Relaxed structures: NaAgBaFeV2O8

Biaxial strain was applied to NaAgBaFeV2O8 in the (0001) plane. Positive strain is tensile. The atoms and the rest of the lattice relaxed, so that the only stress is the imposed one.

NaAgBaFeV2O8 (P3m1), unstable to distortion according to a learned potential, relaxed in HSE06 (VASP) (doubtful: a missing or small moment may come from starting with too little spin, or none):
{"group": "P3m1", "cell": {"a": 5.527, "c": 6.953}, "sites": [["Ag", "1b", "1/3", "2/3", 0.3303], ["Ba", "1a", 0, 0, 0.0015], ["Fe", "1a", 0, 0, 0.5009], ["Na", "1c", "2/3", "1/3", 0.6652], ["O", "1b", "1/3", "2/3", 0.998], ["O", "1c", "2/3", "1/3", 0.9996], ["O", "3d", 0.1656, 0.3312, 0.6732], ["O", "3d", 0.3331, 0.1666, 0.3292], ["V", "1b", "1/3", "2/3", 0.7558], ["V", "1c", "2/3", "1/3", 0.2414]]}

NaAgBaFeV2O8 (P3m1), -1% biaxial strain in the (0001) plane, relaxed in HSE06 (VASP) (doubtful: a missing or small moment may come from starting with too little spin, or none):
{"group": "P3m1", "cell": {"a": 5.472, "c": 7.007}, "sites": [["Ag", "1b", "1/3", "2/3", 0.3295], ["Ba", "1a", 0, 0, 0.0013], ["Fe", "1a", 0, 0, 0.501], ["Na", "1c", "2/3", "1/3", 0.6648], ["O", "1b", "1/3", "2/3", 0.9973], ["O", "1c", "2/3", "1/3", 0.0004], ["O", "3d", 0.1647, 0.3295, 0.6736], ["O", "3d", 0.3314, 0.1657, 0.3291], ["V", "1b", "1/3", "2/3", 0.7566], ["V", "1c", "2/3", "1/3", 0.2408]]}

NaAgBaFeV2O8 (P3m1), -1% biaxial strain in the (0001) plane, relaxed in PBEsol (VASP) (doubtful: a missing or small moment may come from starting with too little spin, or none):
{"group": "P3m1", "cell": {"a": 5.398, "c": 6.92}, "sites": [["Ag", "1b", "1/3", "2/3", 0.3246], ["Ba", "1a", 0, 0, 0.0024], ["Fe", "1a", 0, 0, 0.5017], ["Na", "1c", "2/3", "1/3", 0.6634], ["O", "1b", "1/3", "2/3", 0.0002], ["O", "1c", "2/3", "1/3", 0.9977], ["O", "3d", 0.1606, 0.3213, 0.6666], ["O", "3d", 0.3235, 0.1618, 0.3377], ["V", "1b", "1/3", "2/3", 0.7525], ["V", "1c", "2/3", "1/3", 0.2445]]}

NaAgBaFeV2O8 (P3m1), -1% biaxial strain in the (0001) plane, relaxed in r2SCAN (VASP) (doubtful: a missing or small moment may come from starting with too little spin, or none):
{"group": "P3m1", "cell": {"a": 5.44, "c": 6.978}, "sites": [["Ag", "1b", "1/3", "2/3", 0.3303], ["Ba", "1a", 0, 0, 0.0016], ["Fe", "1a", 0, 0, 0.5012], ["Na", "1c", "2/3", "1/3", 0.6616], ["O", "1b", "1/3", "2/3", 0.9999], ["O", "1c", "2/3", "1/3", 0.9975], ["O", "3d", 0.1624, 0.3248, 0.6691], ["O", "3d", 0.3272, 0.1636, 0.3345], ["V", "1b", "1/3", "2/3", 0.7548], ["V", "1c", "2/3", "1/3", 0.2423]]}

NaAgBaFeV2O8 (P3m1), +1% biaxial strain in the (0001) plane, relaxed in HSE06 (VASP) (doubtful: a missing or small moment may come from starting with too little spin, or none):
{"group": "P3m1", "cell": {"a": 5.582, "c": 6.903}, "sites": [["Ag", "1b", "1/3", "2/3", 0.331], ["Ba", "1a", 0, 0, 0.0017], ["Fe", "1a", 0, 0, 0.5008], ["Na", "1c", "2/3", "1/3", 0.6652], ["O", "1b", "1/3", "2/3", 0.9987], ["O", "1c", "2/3", "1/3", 0.9989], ["O", "3d", 0.1665, 0.3331, 0.6728], ["O", "3d", 0.3349, 0.1675, 0.3294], ["V", "1b", "1/3", "2/3", 0.755], ["V", "1c", "2/3", "1/3", 0.242]]}

NaAgBaFeV2O8 (P3m1), +1% biaxial strain in the (0001) plane, relaxed in PBEsol (VASP) (doubtful: a missing or small moment may come from starting with too little spin, or none):
{"group": "P3m1", "cell": {"a": 5.508, "c": 6.811}, "sites": [["Ag", "1b", "1/3", "2/3", 0.3266], ["Ba", "1a", 0, 0, 0.0028], ["Fe", "1a", 0, 0, 0.5017], ["Na", "1c", "2/3", "1/3", 0.6647], ["O", "1b", "1/3", "2/3", 0.0007], ["O", "1c", "2/3", "1/3", 0.9973], ["O", "3d", 0.1619, 0.3238, 0.6654], ["O", "3d", 0.326, 0.163, 0.3378], ["V", "1b", "1/3", "2/3", 0.7495], ["V", "1c", "2/3", "1/3", 0.2469]]}

NaAgBaFeV2O8 (P3m1), +1% biaxial strain in the (0001) plane, relaxed in r2SCAN (VASP) (doubtful: a missing or small moment may come from starting with too little spin, or none):
{"group": "P3m1", "cell": {"a": 5.55, "c": 6.875}, "sites": [["Ag", "1b", "1/3", "2/3", 0.3313], ["Ba", "1a", 0, 0, 0.0019], ["Fe", "1a", 0, 0, 0.501], ["Na", "1c", "2/3", "1/3", 0.6635], ["O", "1b", "1/3", "2/3", 0.0007], ["O", "1c", "2/3", "1/3", 0.9967], ["O", "3d", 0.1639, 0.3278, 0.6683], ["O", "3d", 0.3302, 0.1651, 0.3345], ["V", "1b", "1/3", "2/3", 0.7525], ["V", "1c", "2/3", "1/3", 0.2441]]}

NaAgBaFeV2O8 (P3m1), +2% biaxial strain in the (0001) plane, relaxed in HSE06 (VASP) (doubtful: a missing or small moment may come from starting with too little spin, or none):
{"group": "P3m1", "cell": {"a": 5.637, "c": 6.856}, "sites": [["Ag", "1b", "1/3", "2/3", 0.3316], ["Ba", "1a", 0, 0, 0.002], ["Fe", "1a", 0, 0, 0.5007], ["Na", "1c", "2/3", "1/3", 0.6651], ["O", "1b", "1/3", "2/3", 0.9994], ["O", "1c", "2/3", "1/3", 0.9982], ["O", "3d", 0.1675, 0.3349, 0.6725], ["O", "3d", 0.3367, 0.1684, 0.3294], ["V", "1b", "1/3", "2/3", 0.7544], ["V", "1c", "2/3", "1/3", 0.2426]]}

NaAgBaFeV2O8 (P3m1), +2% biaxial strain in the (0001) plane, relaxed in PBEsol (VASP) (doubtful: a missing or small moment may come from starting with too little spin, or none):
{"group": "P3m1", "cell": {"a": 5.562, "c": 6.763}, "sites": [["Ag", "1b", "1/3", "2/3", 0.3272], ["Ba", "1a", 0, 0, 0.0031], ["Fe", "1a", 0, 0, 0.5018], ["Na", "1c", "2/3", "1/3", 0.6652], ["O", "1b", "1/3", "2/3", 0.0007], ["O", "1c", "2/3", "1/3", 0.9973], ["O", "3d", 0.1626, 0.3251, 0.6649], ["O", "3d", 0.3273, 0.1637, 0.338], ["V", "1b", "1/3", "2/3", 0.7481], ["V", "1c", "2/3", "1/3", 0.2481]]}

NaAgBaFeV2O8 (P3m1), +2% biaxial strain in the (0001) plane, relaxed in r2SCAN (VASP) (doubtful: a missing or small moment may come from starting with too little spin, or none):
{"group": "P3m1", "cell": {"a": 5.605, "c": 6.829}, "sites": [["Ag", "1b", "1/3", "2/3", 0.3317], ["Ba", "1a", 0, 0, 0.0021], ["Fe", "1a", 0, 0, 0.501], ["Na", "1c", "2/3", "1/3", 0.6639], ["O", "1b", "1/3", "2/3", 0.001], ["O", "1c", "2/3", "1/3", 0.9963], ["O", "3d", 0.1647, 0.3294, 0.6679], ["O", "3d", 0.3318, 0.1659, 0.3346], ["V", "1b", "1/3", "2/3", 0.7515], ["V", "1c", "2/3", "1/3", 0.245]]}

NaAgBaFeV2O8 (P3m1), +2% biaxial strain in the (0001) plane, other dimensions held, relaxed in HSE06 (VASP) (doubtful: a missing or small moment may come from starting with too little spin, or none):
{"group": "P3m1", "cell": {"a": 5.637, "c": 6.953}, "sites": [["Ag", "1b", "1/3", "2/3", 0.3273], ["Ba", "1a", 0, 0, 0.002], ["Fe", "1a", 0, 0, 0.5008], ["Na", "1c", "2/3", "1/3", 0.6685], ["O", "1b", "1/3", "2/3", 0.995], ["O", "1c", "2/3", "1/3", 0.0029], ["O", "3d", 0.1673, 0.3346, 0.6724], ["O", "3d", 0.3363, 0.1681, 0.3297], ["V", "1b", "1/3", "2/3", 0.7529], ["V", "1c", "2/3", "1/3", 0.2443]]}

NaAgBaFeV2O8 (P3m1), +2% biaxial strain in the (0001) plane, other dimensions held, relaxed in PBEsol (VASP) (doubtful: a missing or small moment may come from starting with too little spin, or none):
{"group": "P3m1", "cell": {"a": 5.562, "c": 6.863}, "sites": [["Ag", "1b", "1/3", "2/3", 0.3215], ["Ba", "1a", 0, 0, 0.0034], ["Fe", "1a", 0, 0, 0.5019], ["Na", "1c", "2/3", "1/3", 0.6691], ["O", "1b", "1/3", "2/3", 0.9958], ["O", "1c", "2/3", "1/3", 0.0026], ["O", "3d", 0.1624, 0.3248, 0.6644], ["O", "3d", 0.3268, 0.1634, 0.3388], ["V", "1b", "1/3", "2/3", 0.7462], ["V", "1c", "2/3", "1/3", 0.2504]]}

NaAgBaFeV2O8 (P3m1), +2% biaxial strain in the (0001) plane, other dimensions held, relaxed in r2SCAN (VASP) (doubtful: a missing or small moment may come from starting with too little spin, or none):
{"group": "P3m1", "cell": {"a": 5.605, "c": 6.923}, "sites": [["Ag", "1b", "1/3", "2/3", 0.3275], ["Ba", "1a", 0, 0, 0.0022], ["Fe", "1a", 0, 0, 0.5011], ["Na", "1c", "2/3", "1/3", 0.667], ["O", "1b", "1/3", "2/3", 0.9967], ["O", "1c", "2/3", "1/3", 0.0008], ["O", "3d", 0.1646, 0.3292, 0.6677], ["O", "3d", 0.3313, 0.1657, 0.3349], ["V", "1b", "1/3", "2/3", 0.7501], ["V", "1c", "2/3", "1/3", 0.2466]]}
